Trigonal B5NAs4 from first principles

This crystal was modelled from B5PAs4 (R3m; itself made from BAs by substitution) by replacing P by N.

Method
We optimised the atoms and lattice with plane-wave r2SCAN in VASP, keeping the symmetry. For comparison we relaxed it with PBEsol (VASP).

Computing times, on virtual CPUs of a shared AMD EPYC server
Method | k-points | One run
r2SCAN (VASP) | 11×11×11 | 2.9 min on 4 CPUs
PBEsol (VASP) | 11×11×11 | 2.5 min on 2 CPUs
r2SCAN-L (VASP) | 11×11×11 | 2.1 min on 4 CPUs
One run is the wall time to compute the 10-atom cell from scratch, at fixed geometry with those k-points, plus any analysis of its bands, orbitals and charges, which differs between methods.

A machine-learned potential finds that this structure, once disturbed, distorts and gains at least 151 meV per atom. The density of states is a broadened average over interpolated bands, and can be 20% or more from the value at the Fermi level itself.

Properties
Property | r2SCAN | PBEsol
Formation energy (eV/atom) | 0.049 | 0.096
Volume per atom (Å³) | 12.25 | 12.17
Density of states at E_F (states/eV per atom) | 0.02 | 0.03

It has no band gap in r2SCAN, and the states at the Fermi level are mainly B p and As p.

Stability
In r2SCAN it is unstable against its elements.

Structure
The crystal is trigonal, R3m (No. 160, hexagonal axes), with a = 3.272 Å, c = 39.645 Å. Its sites are B 3a (0, 0, 0.0419), 3a (0, 0, 0.4466), 3a (0, 0, 0.8501), 3a (0, 0, 0.2536), 3a (0, 0, 0.6564); N 3a (0, 0, 0.0025); As 3a (0, 0, 0.3946), 3a (0, 0, 0.7980), 3a (0, 0, 0.2015), 3a (0, 0, 0.6049).